Relaxed structures: MgAg2Cd

In MgAg2Cd, every Mg atom was replaced by Li or Au. Each began in the structure of MgAg2Cd, and the atoms and the lattice relaxed within its symmetry.

MgAg2Cd (Fm-3m), relaxed in vdW-DF-cx (Quantum ESPRESSO):
{"group": "Fm-3m", "cell": {"a": 6.601}, "sites": [["Ag", "8c", 0.25, 0.25, 0.25], ["Cd", "4a", 0, 0, 0], ["Mg", "4b", 0, 0, 0.5]]}

LiAg2Cd (Fm-3m), relaxed in vdW-DF-cx (Quantum ESPRESSO):
{"group": "Fm-3m", "cell": {"a": 6.486}, "sites": [["Ag", "8c", 0.25, 0.25, 0.25], ["Cd", "4a", 0, 0, 0], ["Li", "4b", 0, 0, 0.5]]}

AuAg2Cd (Fm-3m), unstable to distortion according to a learned potential, relaxed in vdW-DF-cx (Quantum ESPRESSO):
{"group": "Fm-3m", "cell": {"a": 6.544}, "sites": [["Ag", "8c", 0.25, 0.25, 0.25], ["Au", "4b", 0, 0, 0.5], ["Cd", "4a", 0, 0, 0]]}

LiAg2Cd (Fm-3m), held on the lattice of MgAg2Cd, relaxed in PBEsol (VASP):
{"group": "Fm-3m", "cell": {"a": 6.589}, "sites": [["Ag", "8c", 0.25, 0.25, 0.25], ["Cd", "4a", 0, 0, 0], ["Li", "4b", 0, 0, 0.5]]}

LiAg2Cd (Fm-3m), held on the lattice of MgAg2Cd, relaxed in vdW-DF-cx (Quantum ESPRESSO):
{"group": "Fm-3m", "cell": {"a": 6.601}, "sites": [["Ag", "8c", 0.25, 0.25, 0.25], ["Cd", "4a", 0, 0, 0], ["Li", "4b", 0, 0, 0.5]]}

LiAg2Cd (Fm-3m), held on the lattice of MgAg2Cd, relaxed in r2SCAN (VASP):
{"group": "Fm-3m", "cell": {"a": 6.642}, "sites": [["Ag", "8c", 0.25, 0.25, 0.25], ["Cd", "4a", 0, 0, 0], ["Li", "4b", 0, 0, 0.5]]}
